Relaxed structures: PdPtB

Biaxial strain was applied to PdPtB in the (001) plane. Positive strain is tensile. Indices refer to the conventional cell of the ordered crystal (P2/m). The atoms and the rest of the lattice relaxed, so that the only stress is the imposed one.

PdPtB (P2/m), relaxed in HSE06:
{"group": "P2/m", "cell": {"a": 4.625, "b": 3.164, "c": 5.239, "beta": 92.04}, "sites": [["B", "1c", 0, 0, 0.5], ["B", "1e", 0.5, 0.5, 0], ["Pd", "2n", 0.2444, 0.5, 0.3431], ["Pt", "2m", 0.2523, 0, 0.8412]]}

PdPtB (P2/m), +0.75% biaxial strain in the (001) plane, relaxed in r2SCAN:
{"group": "P2/m", "cell": {"a": 4.567, "b": 3.225, "c": 5.282, "beta": 92.0}, "sites": [["B", "1c", 0, 0, 0.5], ["B", "1e", 0.5, 0.5, 0], ["Pd", "2n", 0.2443, 0.5, 0.3424], ["Pt", "2m", 0.2525, 0, 0.8403]]}

PdPtB (P2/m), +0.75% biaxial strain in the (001) plane, relaxed in PBEsol:
{"group": "P2/m", "cell": {"a": 4.561, "b": 3.201, "c": 5.221, "beta": 91.51}, "sites": [["B", "1c", 0, 0, 0.5], ["B", "1e", 0.5, 0.5, 0], ["Pd", "2n", 0.2467, 0.5, 0.343], ["Pt", "2m", 0.2504, 0, 0.8415]]}

PdPtB (P2/m), +0.75% biaxial strain in the (001) plane, relaxed in HSE06:
{"group": "P2/m", "cell": {"a": 4.66, "b": 3.188, "c": 5.185, "beta": 92.1}, "sites": [["B", "1c", 0, 0, 0.5], ["B", "1e", 0.5, 0.5, 0], ["Pd", "2n", 0.2431, 0.5, 0.3435], ["Pt", "2m", 0.253, 0, 0.8422]]}

PdPtB (P2/m), +1.5% biaxial strain in the (001) plane, relaxed in r2SCAN:
{"group": "P2/m", "cell": {"a": 4.601, "b": 3.249, "c": 5.226, "beta": 92.04}, "sites": [["B", "1c", 0, 0, 0.5], ["B", "1e", 0.5, 0.5, 0], ["Pd", "2n", 0.2433, 0.5, 0.3431], ["Pt", "2m", 0.2528, 0, 0.8415]]}

PdPtB (P2/m), +1.5% biaxial strain in the (001) plane, relaxed in PBEsol:
{"group": "P2/m", "cell": {"a": 4.595, "b": 3.224, "c": 5.163, "beta": 91.54}, "sites": [["B", "1c", 0, 0, 0.5], ["B", "1e", 0.5, 0.5, 0], ["Pd", "2n", 0.2456, 0.5, 0.3439], ["Pt", "2m", 0.251, 0, 0.8429]]}

PdPtB (P2/m), +1.5% biaxial strain in the (001) plane, relaxed in HSE06:
{"group": "P2/m", "cell": {"a": 4.695, "b": 3.212, "c": 5.131, "beta": 92.15}, "sites": [["B", "1c", 0, 0, 0.5], ["B", "1e", 0.5, 0.5, 0], ["Pd", "2n", 0.2418, 0.5, 0.344], ["Pt", "2m", 0.2537, 0, 0.8432]]}

PdPtB (P2/m), +2.25% biaxial strain in the (001) plane, relaxed in r2SCAN:
{"group": "P2/m", "cell": {"a": 4.635, "b": 3.273, "c": 5.168, "beta": 92.09}, "sites": [["B", "1c", 0, 0, 0.5], ["B", "1e", 0.5, 0.5, 0], ["Pd", "2n", 0.2423, 0.5, 0.3439], ["Pt", "2m", 0.2531, 0, 0.843]]}

PdPtB (P2/m), +2.25% biaxial strain in the (001) plane, relaxed in PBEsol:
{"group": "P2/m", "cell": {"a": 4.629, "b": 3.248, "c": 5.104, "beta": 91.58}, "sites": [["B", "1c", 0, 0, 0.5], ["B", "1e", 0.5, 0.5, 0], ["Pd", "2n", 0.2446, 0.5, 0.345], ["Pt", "2m", 0.2515, 0, 0.8444]]}

PdPtB (P2/m), +2.25% biaxial strain in the (001) plane, relaxed in HSE06:
{"group": "P2/m", "cell": {"a": 4.73, "b": 3.235, "c": 5.078, "beta": 92.2}, "sites": [["B", "1c", 0, 0, 0.5], ["B", "1e", 0.5, 0.5, 0], ["Pd", "2n", 0.2407, 0.5, 0.3448], ["Pt", "2m", 0.2543, 0, 0.8444]]}

PdPtB (P2/m), +2.25% biaxial strain in the (001) plane, other dimensions held, relaxed in r2SCAN:
{"group": "P2/m", "cell": {"a": 4.635, "b": 3.273, "c": 5.337, "beta": 91.98}, "sites": [["B", "1c", 0, 0, 0.5], ["B", "1e", 0.5, 0.5, 0], ["Pd", "2n", 0.2397, 0.5, 0.3419], ["Pt", "2m", 0.2567, 0, 0.8391]]}

PdPtB (P2/m), +2.25% biaxial strain in the (001) plane, other dimensions held, relaxed in PBEsol:
{"group": "P2/m", "cell": {"a": 4.629, "b": 3.248, "c": 5.277, "beta": 91.51}, "sites": [["B", "1c", 0, 0, 0.5], ["B", "1e", 0.5, 0.5, 0], ["Pd", "2n", 0.2425, 0.5, 0.3424], ["Pt", "2m", 0.2541, 0, 0.8407]]}

PdPtB (P2/m), +2.25% biaxial strain in the (001) plane, other dimensions held, relaxed in HSE06:
{"group": "P2/m", "cell": {"a": 4.73, "b": 3.235, "c": 5.24, "beta": 92.08}, "sites": [["B", "1c", 0, 0, 0.5], ["B", "1e", 0.5, 0.5, 0], ["Pd", "2n", 0.238, 0.5, 0.3426], ["Pt", "2m", 0.2575, 0, 0.8407]]}
